Relaxed structures: CdAg3

The crystal structure of CdAg3 was changed from Pm-3m to Pnma, C2/m or Cmcm. The composition was held, and the atoms and the lattice relaxed within each structure's symmetry.

CdAg3 (Pm-3m), relaxed in r2SCAN (VASP):
{"group": "Pm-3m", "cell": {"a": 4.16}, "sites": [["Ag", "3c", 0, 0.5, 0.5], ["Cd", "1a", 0, 0, 0]]}

CdAg3 (Pm-3m), relaxed in SOGGA (VASP):
{"group": "Pm-3m", "cell": {"a": 4.091}, "sites": [["Ag", "3c", 0, 0.5, 0.5], ["Cd", "1a", 0, 0, 0]]}

CdAg3 (Pnma), relaxed in r2SCAN (VASP):
{"group": "Pnma", "cell": {"a": 5.109, "b": 9.624, "c": 5.859}, "sites": [["Ag", "4c", 0.0834, 0.75, 0.6237], ["Ag", "8d", 0.2478, 0.0008, 0.373], ["Cd", "4c", 0.0809, 0.75, 0.117]]}

CdAg3 (Pnma), relaxed in PBEsol (VASP):
{"group": "Pnma", "cell": {"a": 5.047, "b": 9.5, "c": 5.791}, "sites": [["Ag", "4c", 0.0833, 0.75, 0.6239], ["Ag", "8d", 0.2475, 0.0008, 0.3731], ["Cd", "4c", 0.0805, 0.75, 0.1175]]}

CdAg3 (Pnma), relaxed in SOGGA (VASP):
{"group": "Pnma", "cell": {"a": 5.022, "b": 9.451, "c": 5.765}, "sites": [["Ag", "4c", 0.0832, 0.75, 0.624], ["Ag", "8d", 0.2476, 0.0008, 0.3731], ["Cd", "4c", 0.0807, 0.75, 0.1178]]}

CdAg3 (C2/m), relaxed in r2SCAN (VASP):
{"group": "C2/m", "cell": {"a": 9.746, "b": 2.991, "c": 5.039, "beta": 101.19}, "sites": [["Ag", "2d", 0, 0.5, 0.5], ["Ag", "4i", 0.2489, 0, 0.7471], ["Cd", "2a", 0, 0, 0]]}

CdAg3 (C2/m), relaxed in PBEsol (VASP):
{"group": "C2/m", "cell": {"a": 9.617, "b": 2.951, "c": 4.986, "beta": 101.03}, "sites": [["Ag", "2d", 0, 0.5, 0.5], ["Ag", "4i", 0.2488, 0, 0.7469], ["Cd", "2a", 0, 0, 0]]}

CdAg3 (C2/m), relaxed in SOGGA (VASP):
{"group": "C2/m", "cell": {"a": 9.57, "b": 2.934, "c": 4.966, "beta": 100.95}, "sites": [["Ag", "2d", 0, 0.5, 0.5], ["Ag", "4i", 0.2489, 0, 0.747], ["Cd", "2a", 0, 0, 0]]}

CdAg3 (Cmcm), relaxed in r2SCAN (VASP):
{"group": "Cmcm", "cell": {"a": 5.821, "b": 10.195, "c": 4.855}, "sites": [["Ag", "4c", 0, 0.4162, 0.25], ["Ag", "8g", 0.2492, 0.3338, 0.75], ["Cd", "4c", 0, 0.0876, 0.75]]}

CdAg3 (Cmcm), relaxed in PBEsol (VASP):
{"group": "Cmcm", "cell": {"a": 5.813, "b": 9.939, "c": 4.8}, "sites": [["Ag", "4c", 0, 0.4141, 0.75], ["Ag", "8g", 0.2489, 0.336, 0.25], ["Cd", "4c", 0, 0.0894, 0.25]]}

CdAg3 (Cmcm), relaxed in SOGGA (VASP):
{"group": "Cmcm", "cell": {"a": 5.772, "b": 9.919, "c": 4.774}, "sites": [["Ag", "4c", 0, 0.4147, 0.75], ["Ag", "8g", 0.2489, 0.3355, 0.25], ["Cd", "4c", 0, 0.0888, 0.25]]}
